Crystal record: Sn3Sc2Se3Te3 (C2/m)

Sn3Sc2Se3Te3 was modelled from Sn3Sb2Se3Te3 (C2/m; itself made from Ge3Sb2Te6 by substitution) by replacing Sb by Sc.

VASP relaxed the cell in r2SCAN, with PBE PAW potentials (Sc_sv, Se, Sn_d, Te), a 450 eV cutoff, Gaussian smearing of 0.1 eV. That geometry also served for the hybrid HSE06 (VASP). A copy was also relaxed with PBEsol (VASP) and the machine-learned potential MACE-MPA-0.

Computing times, on virtual CPUs of a shared Intel Xeon server
Method | k-points | One run
r2SCAN (VASP) | 6×6×4 | 5.5 min on 8 CPUs
PBEsol (VASP) | 6×6×4 | 6.1 min on 2 CPUs
HSE06 (VASP) | 3×3×2 | 8.9 min on 12 CPUs
MACE-MPA-0 | n/a | under 1 s on 1 CPU
One run is the wall time to compute the 11-atom cell from scratch, at fixed geometry with those k-points, plus any analysis of its bands, orbitals and charges, which differs between methods.

A machine-learned potential finds that this structure, once disturbed, distorts and gains at least 15 meV per atom. Spin-orbit coupling is left out of the properties listed below, though the crystal holds Te.

The crystal is monoclinic (C2/m). Its primitive cell in extended XYZ format, in Å:
11
Lattice="6.6627 -2.9929 -0.0703 6.6627 2.9929 -0.0703 -2.6802 0 7.9284" pbc="T T T"
Se 5.323 0 3.894
Se 0.116 0 6.669
Se 10.529 0 1.119
Sn 8.079 0 2.607
Sn -1.34 0 3.964
Sn 2.566 0 5.181
Sc 4.078 0 1.171
Sc 6.568 0 6.617
Te 1.416 0 2.342
Te 6.663 0 -0.07
Te 9.23 0 5.446

Sc has 4 Se at 2.75 to 3.00 and 2 Te at 2.87 to 2.91 Å.

Method | Band gap (eV) | Formation energy (eV/atom) | Volume per atom (Å³)
r2SCAN | 0.00 | −0.815 | 28.64
HSE06 | 0.13 | n/a | n/a
PBEsol | 0.00 | −0.733 | 27.37
MACE-MPA-0 | n/a | −0.745 | 28.68

It has no band gap in r2SCAN.

At 0 K, MACE-MPA-0 finds it unstable, with imaginary vibration at the zone centre (down to 73i cm⁻¹).